Tetragonal Sr3CrTaO7 from first principles

The starting structure is that of Sr3CoTaO7 (C2), with Co replaced by Cr.

Method
VASP relaxed the atoms and the lattice in PBE+U, with PBE PAW potentials (O, Cr_pv, Sr_sv, Ta_pv), a 520 eV cutoff, Gaussian smearing of 0.05 eV, U = 3.7 eV on Cr d and 4×4×4 k-points along the computed cell's own vectors. r2SCAN was run once at that geometry, with no U, from the same starting spins. Its potential for Cr has the 3p shell in the core. The spins are collinear and spin–orbit coupling is left out, so no moment has an orbital part. An atom's moment is the part within a sphere round it, so the atoms' moments needn't add up to the cell's. In a test, such moments on V to Ni lay typically 0.2 to 0.4 μB from measured ordered moments. In a test, a search of spin orders like the one below ended with antiparallel spins for three in four known antiferromagnets, and with parallel ones for seven in eight ferromagnets.

Computing times, on virtual CPUs of a shared Intel Xeon server
Method | k-points | Work | Runs | Total CPU time
PBE+U (VASP) | 4×4×4 | 1 cell of 24 atoms, relaxed | 5 | 2.8 h
r2SCAN (VASP) | 4×4×4 | 1 cell of 24 atoms, fixed geometry | 1 | 67 min
A total includes any relaxation, mostly from another method's geometry, and further runs for band edges, spin states, other properties or references, whose cells and meshes can differ.

The PBE+U formation energy is against the pure elements, each relaxed by the same method but with no U on Cr. It includes the fitted corrections of Wang et al. (2021) that the Materials Project uses: −0.687 eV for each O and −1.999 eV for each Cr. In a test on known compounds, such values lay typically 0.05 eV per atom from measured enthalpies, and over 0.18 in one case of ten. It doesn't show whether the crystal is stable against other compounds.

Structure
The crystal is tetragonal (I4mm). Its 24-atom cell in fractional coordinates:
a, b, c = 5.646, 5.646, 10.843 Å; α, β, γ = 90°, 74.91°, 90°
O 0.1964 0 0.6072
O 0.6964 0.5 0.6072
O 0.3066 0.5 0.3868
O 0.8066 0 0.3868
O 0.4959 0.5 0.0082
O 0.9959 0 0.0082
O 0.8455 0.75 0.809
O 0.3455 0.25 0.809
O 0.3455 0.75 0.809
O 0.8455 0.25 0.809
O 0.6503 0.75 0.1994
O 0.1503 0.25 0.1994
O 0.1503 0.75 0.1994
O 0.6503 0.25 0.1994
Cr 0.1006 0 0.7988
Cr 0.6006 0.5 0.7988
Sr 0.0177 0.5 0.9646
Sr 0.5177 0 0.9646
Sr 0.3072 0 0.3856
Sr 0.8072 0.5 0.3856
Sr 0.1798 0.5 0.6403
Sr 0.6798 0 0.6403
Ta 0.4038 0.5 0.1925
Ta 0.9038 0 0.1925

Spin moments in μB, in the same order of atoms:
PBE+U: −0.02 0.02 0.00 0.00 0.01 −0.01 0.00 0.00 0.00 0.00 0.00 0.00 0.00 0.00 2.87 −2.87 0.00 0.00 0.00 0.00 0.00 0.00 0.00 0.00
r2SCAN: −0.01 0.01 0.00 0.00 0.01 −0.01 0.00 0.00 0.00 0.00 0.00 0.00 0.00 0.00 2.77 −2.77 0.00 0.00 0.00 0.00 0.00 0.00 0.00 0.00

Results
Net spin moment of the 24-atom cell: PBE+U gives 0.00 μB, r2SCAN gives 0.00 μB
Formation energy: PBE+U gives −3.172 eV/atom
Volume: PBE+U gives 13.91 Å³ per atom

In PBE+U the state given has antiparallel spins that cancel, and a gap at the computed k-points. Its spins started with sizes of 4 μB on Cr. The crystal was first relaxed from a start with parallel spins, and one other pattern of signs was then tried at that geometry. That lay 49 meV per atom of Cr below the first state, so it was relaxed in its turn and is the one given. The first had parallel spins, with a net moment of 6.00 μB for this cell. An order that wasn't tried may lie lower. The relaxation kept the symmetry of the atoms and their starting spins. Any distortions of under 0.02 Å were then averaged out. The crystal started in the space group C2 and ended in I4mm. That change may belong to this one state at 0 K, and need not be seen in a sample.